Relaxed structures: AuTlSb

In AuTlSb, one Tl atom in 8 (site 2 of 2) was replaced by Ag, In or Pb. All runs used one cell of 24 atoms, in which the atoms and the lattice relaxed.

AuTlSb (Pna21), relaxed in vdW-DF2 (VASP):
{"group": "Pna2_1", "cell": {"a": 6.979, "b": 15.852, "c": 6.931}, "sites": [["Au", "4a", 0.0408, 0.358, 0.4772], ["Au", "4a", 0.049, 0.1056, 0.9995], ["Sb", "4a", 0.0988, 0.924, 0.1147], ["Sb", "4a", 0.1584, 0.1797, 0.3629], ["Tl", "4a", 0.0643, 0.7075, 0.3906], ["Tl", "4a", 0.1317, 0.4686, 0.1117]]}

AuTlSb (Pna21), relaxed in HSE06 (our DFT code):
{"group": "Pna2_1", "cell": {"a": 6.645, "b": 14.667, "c": 6.593}, "sites": [["Au", "4a", 0.0435, 0.1072, 0.0003], ["Au", "4a", 0.0471, 0.3559, 0.4718], ["Sb", "4a", 0.0998, 0.9262, 0.1185], ["Sb", "4a", 0.1597, 0.1793, 0.3647], ["Tl", "4a", 0.0684, 0.705, 0.3884], ["Tl", "4a", 0.1264, 0.4714, 0.1128]]}

Ag substituting for Tl (site 2 of 2) in AuTlSb (Pna21), 1 in 8, relaxed in r2SCAN (our DFT code):
24
Lattice="0.0306 -0.003 6.5317 6.6419 -0.0005 0.0308 -0.0006 14.5836 -0.0081" pbc="T T T"
Au 3.406 5.661 0.023
Tl 4.138 0.431 0.713
Ag 0.945 7.001 0.803
Sb 3.988 8.264 0.77
Sb 0.649 13.544 0.76
Sb 1.041 2.642 2.385
Sb 4.369 4.622 2.363
Tl 0.544 10.285 2.497
Tl 3.859 11.546 2.548
Au 0.287 5.242 2.967
Au 3.595 2.044 3.098
Au 3.082 8.834 3.279
Au 6.377 12.998 3.317
Sb 2.606 6.201 4.001
Tl 5.879 7.752 3.966
Tl 2.512 14.071 3.979
Sb 5.96 1.079 4.074
Sb 2.289 9.856 5.68
Sb 5.617 11.887 5.705
Tl 2.884 2.949 5.802
Tl 6.378 4.638 5.986
Au 6.378 9.286 6.421
Au 3.042 12.461 6.392
Au 0.26 1.666 6.517

Ag substituting for Tl (site 2 of 2) in AuTlSb (Pna21), 1 in 8, relaxed in PBEsol (our DFT code):
24
Lattice="0.0349 -0.0078 6.4542 6.5844 -0.0014 0.0351 -0.0025 14.3543 -0.0189" pbc="T T T"
Au 3.36 5.533 0.038
Tl 4.101 0.427 0.682
Sb 0.648 13.374 0.736
Sb 3.974 8.092 0.763
Ag 0.992 6.93 0.854
Sb 1.024 2.621 2.354
Sb 4.327 4.517 2.353
Tl 0.577 10.115 2.449
Tl 3.867 11.356 2.48
Au 0.272 5.169 2.942
Au 3.548 1.981 3.053
Au 3.066 8.699 3.234
Au 6.339 12.775 3.265
Tl 5.812 7.651 3.905
Tl 2.488 13.807 3.889
Sb 5.89 1.035 4.026
Sb 2.569 6.112 3.975
Sb 2.279 9.7 5.617
Sb 5.572 11.68 5.63
Tl 2.829 2.869 5.719
Tl 6.332 4.626 5.945
Au 6.331 9.129 6.337
Au 3.014 12.267 6.299
Au 0.224 1.669 6.432

Ag substituting for Tl (site 2 of 2) in AuTlSb (Pna21), 1 in 8, relaxed in vdW-DF2 (VASP):
24
Lattice="0.0593 0.0062 6.8522 6.9691 0.0133 0.06 0.0297 15.7655 0.0123" pbc="T T T"
Au 0.28 1.87 0.012
Au 3.562 6.181 0.035
Tl 4.426 0.437 0.822
Ag 0.95 7.492 0.779
Sb 4.164 8.967 0.773
Sb 0.713 14.577 0.851
Sb 1.108 2.855 2.549
Sb 4.599 5.034 2.468
Tl 0.602 11.196 2.607
Tl 4.059 12.482 2.795
Au 0.333 5.687 3.04
Au 3.798 2.261 3.299
Au 3.242 9.515 3.431
Au 6.701 14.109 3.59
Tl 6.196 8.411 4.108
Sb 2.778 6.688 4.174
Sb 6.287 1.222 4.336
Tl 2.636 15.269 4.276
Sb 2.45 10.654 5.927
Sb 5.976 12.847 6.084
Tl 3.127 3.251 6.168
Tl 6.659 5.009 6.205
Au 6.771 9.966 6.783
Au 3.267 13.441 6.788

Ag substituting for Tl (site 2 of 2) in AuTlSb (Pna21), 1 in 8, relaxed in HSE06 (our DFT code):
24
Lattice="0.0285 -0.0033 6.5093 6.6412 -0.0088 0.0285 -0.019 14.6228 -0.0087" pbc="T T T"
Au 3.428 5.687 0.015
Tl 4.14 0.363 0.711
Ag 0.973 7.126 0.836
Sb 3.955 8.292 0.767
Sb 0.607 13.569 0.756
Sb 4.389 4.638 2.343
Sb 1.066 2.631 2.371
Tl 0.485 10.328 2.493
Tl 3.799 11.559 2.549
Au 0.312 5.225 2.947
Au 3.629 2.066 3.059
Au 3.037 8.833 3.269
Au 6.32 13.048 3.306
Sb 2.617 6.195 3.973
Tl 5.862 7.716 3.953
Tl 2.478 14.148 3.964
Sb 5.972 1.089 4.054
Sb 2.239 9.853 5.659
Sb 5.558 11.931 5.682
Tl 2.948 2.946 5.798
Tl 6.46 4.639 6.017
Au 2.968 12.455 6.347
Au 6.309 9.344 6.363
Au 0.281 1.644 6.495

In substituting for Tl (site 2 of 2) in AuTlSb (Pna21), 1 in 8, relaxed in r2SCAN (our DFT code):
24
Lattice="0.0231 0.0366 6.6144 6.6402 0.0205 0.0235 0.0446 14.5434 0.0811" pbc="T T T"
Au 3.466 5.703 0.061
Tl 4.167 0.48 0.767
In 0.892 6.792 0.764
Sb 4.022 8.329 0.85
Sb 0.728 13.486 0.871
Sb 1.035 2.647 2.407
Sb 4.364 4.67 2.443
Tl 0.556 10.266 2.615
Tl 3.881 11.614 2.665
Au 0.293 5.274 3.057
Au 3.592 2.086 3.161
Au 3.105 8.886 3.369
Au 6.447 12.994 3.431
Sb 5.968 1.102 4.119
Sb 2.638 6.239 4.115
Tl 5.845 7.797 4.096
Tl 2.546 14.097 4.155
Sb 2.357 9.94 5.784
Sb 5.693 11.919 5.847
Tl 2.861 3.007 5.88
Tl 6.18 4.454 5.903
Au 0.27 1.656 6.604
Au 6.477 9.284 6.572
Au 3.131 12.516 6.555

In substituting for Tl (site 2 of 2) in AuTlSb (Pna21), 1 in 8, relaxed in PBEsol (our DFT code):
24
Lattice="0.03 0.0344 6.5476 6.5831 0.0218 0.0304 0.0479 14.3182 0.0768" pbc="T T T"
Au 3.447 5.594 0.064
Tl 4.135 0.487 0.751
In 0.889 6.674 0.754
Sb 4.008 8.179 0.851
Sb 0.734 13.306 0.865
Sb 1.024 2.619 2.382
Sb 4.328 4.581 2.428
Tl 0.582 10.092 2.572
Tl 3.879 11.447 2.626
Au 3.555 2.037 3.132
Au 0.286 5.193 3.051
Au 3.101 8.765 3.338
Au 6.411 12.775 3.397
Sb 5.905 1.065 4.092
Sb 2.607 6.163 4.092
Tl 5.797 7.693 4.061
Tl 2.516 13.862 4.102
Sb 2.352 9.802 5.729
Tl 2.821 2.946 5.811
Tl 6.114 4.393 5.844
Sb 5.657 11.724 5.791
Au 0.259 1.644 6.536
Au 6.432 9.145 6.506
Au 3.118 12.336 6.49

In substituting for Tl (site 2 of 2) in AuTlSb (Pna21), 1 in 8, relaxed in vdW-DF2 (VASP):
24
Lattice="0.0159 0.0442 6.9385 6.9817 0.0253 0.0163 0.0537 15.7354 0.0952" pbc="T T T"
Tl 4.434 0.499 0.809
In 0.98 7.335 0.806
Sb 4.215 9.058 0.862
Sb 0.749 14.538 0.91
Sb 1.099 2.857 2.519
Sb 4.595 5.073 2.542
Tl 0.526 11.164 2.77
Tl 4.016 12.534 2.836
Au 0.298 5.709 3.22
Au 3.777 2.281 3.32
Au 3.208 9.58 3.529
Au 6.717 14.114 3.614
Sb 6.295 1.246 4.296
Sb 2.799 6.719 4.278
Tl 6.101 8.434 4.29
Tl 2.638 15.287 4.372
Sb 2.457 10.748 6.058
Sb 5.969 12.917 6.137
Tl 3.062 3.296 6.202
Tl 6.53 4.767 6.175
Au 0.338 1.763 6.933
Au 6.823 10.019 6.911
Au 3.29 13.54 6.895
Au 3.729 6.262 6.983

In substituting for Tl (site 2 of 2) in AuTlSb (Pna21), 1 in 8, relaxed in HSE06 (our DFT code):
24
Lattice="0.0274 0.0382 6.5939 6.633 0.0187 0.0278 0.0406 14.593 0.0841" pbc="T T T"
Au 3.494 5.736 0.069
Tl 4.165 0.426 0.774
In 0.899 6.889 0.775
Sb 3.991 8.366 0.852
Sb 0.7 13.52 0.874
Sb 1.068 2.642 2.401
Sb 4.389 4.7 2.441
Tl 0.509 10.309 2.619
Tl 3.833 11.646 2.673
Au 0.339 5.26 3.023
Au 3.635 2.12 3.133
Au 3.069 8.896 3.366
Au 6.412 13.056 3.433
Sb 5.987 1.116 4.113
Sb 2.656 6.247 4.11
Tl 5.831 7.762 4.093
Tl 2.534 14.196 4.15
Sb 2.326 9.961 5.768
Sb 5.657 11.976 5.835
Tl 2.908 3.024 5.878
Tl 6.226 4.457 5.897
Au 6.42 9.355 6.53
Au 3.083 12.53 6.518
Au 0.303 1.64 6.591

Pb substituting for Tl (site 2 of 2) in AuTlSb (Pna21), 1 in 8, relaxed in r2SCAN (our DFT code):
24
Lattice="0.0198 0.034 6.6379 6.641 0.0049 0.0198 0.0109 14.5705 0.0747" pbc="T T T"
Au 3.581 5.696 0.045
Pb 0.847 6.807 0.738
Tl 4.157 0.489 0.786
Sb 3.973 8.365 0.837
Sb 0.701 13.511 0.871
Sb 1.026 2.636 2.422
Sb 4.362 4.666 2.466
Tl 0.511 10.274 2.606
Tl 3.837 11.619 2.661
Au 0.284 5.234 3.14
Au 3.579 2.074 3.174
Au 3.086 8.889 3.374
Au 6.401 13.01 3.419
Sb 5.954 1.089 4.138
Tl 5.845 7.774 4.106
Sb 2.639 6.238 4.155
Tl 2.498 14.107 4.164
Sb 2.325 9.979 5.764
Sb 5.65 11.968 5.844
Tl 2.865 3.012 5.886
Tl 6.176 4.356 5.932
Au 6.411 9.374 6.532
Au 0.269 1.626 6.635
Au 3.098 12.547 6.576

Pb substituting for Tl (site 2 of 2) in AuTlSb (Pna21), 1 in 8, relaxed in PBEsol (our DFT code):
24
Lattice="0.0103 0.0272 6.5727 6.5789 -0.0019 0.0104 -0.0039 14.3428 0.0604" pbc="T T T"
Au 3.557 5.582 0.044
Tl 4.129 0.488 0.759
Pb 0.875 6.715 0.771
Sb 3.952 8.214 0.822
Sb 0.692 13.322 0.849
Sb 1.002 2.606 2.393
Sb 4.3 4.569 2.449
Tl 0.498 10.094 2.552
Tl 3.791 11.44 2.597
Au 3.528 2.017 3.134
Au 0.258 5.147 3.138
Au 3.042 8.75 3.317
Au 6.324 12.78 3.346
Sb 5.876 1.04 4.094
Sb 2.586 6.154 4.135
Tl 5.752 7.654 4.052
Tl 2.439 13.86 4.087
Sb 2.288 9.828 5.685
Sb 5.574 11.763 5.749
Tl 2.819 2.935 5.818
Tl 6.115 4.303 5.88
Au 6.335 9.214 6.432
Au 3.049 12.355 6.485
Au 0.25 1.61 6.562

Pb substituting for Tl (site 2 of 2) in AuTlSb (Pna21), 1 in 8, relaxed in vdW-DF2 (VASP):
24
Lattice="0.0156 0.0474 6.961 6.9798 -0.0141 0.0157 -0.0313 15.7358 0.102" pbc="T T T"
Tl 4.434 0.462 0.834
Pb 0.96 7.49 0.827
Sb 4.078 9.038 0.881
Sb 0.664 14.546 0.93
Sb 1.098 2.833 2.53
Sb 4.605 5.041 2.555
Tl 0.42 11.141 2.776
Tl 3.925 12.501 2.845
Au 0.317 5.649 3.231
Au 3.777 2.25 3.315
Au 3.122 9.55 3.552
Au 6.628 14.08 3.63
Sb 6.286 1.206 4.322
Sb 2.794 6.679 4.327
Tl 6.077 8.337 4.311
Tl 2.548 15.261 4.39
Sb 2.372 10.744 6.051
Tl 3.087 3.247 6.195
Sb 5.86 12.916 6.16
Tl 6.586 4.751 6.25
Au 6.664 10.122 6.86
Au 3.182 13.53 6.927
Au 0.333 1.761 6.958
Au 3.783 6.18 6.997

Pb substituting for Tl (site 2 of 2) in AuTlSb (Pna21), 1 in 8, relaxed in HSE06 (our DFT code):
24
Lattice="0.0095 0.0336 6.6206 6.6283 -0.003 0.0095 -0.0065 14.6152 0.0734" pbc="T T T"
Au 3.604 5.724 0.046
Tl 4.159 0.429 0.787
Pb 0.858 6.918 0.755
Sb 3.934 8.392 0.837
Sb 0.656 13.543 0.869
Sb 1.047 2.623 2.406
Sb 4.368 4.688 2.456
Tl 0.447 10.318 2.598
Tl 3.76 11.634 2.66
Au 3.607 2.101 3.138
Au 0.318 5.205 3.106
Au 3.027 8.883 3.364
Au 6.328 13.062 3.401
Sb 5.96 1.099 4.114
Sb 2.64 6.238 4.15
Tl 5.827 7.724 4.085
Tl 2.457 14.199 4.157
Sb 2.271 9.985 5.743
Sb 5.577 12.017 5.815
Tl 2.9 3.022 5.877
Tl 6.214 4.374 5.934
Au 6.324 9.431 6.464
Au 3.015 12.552 6.534
Au 0.287 1.616 6.615
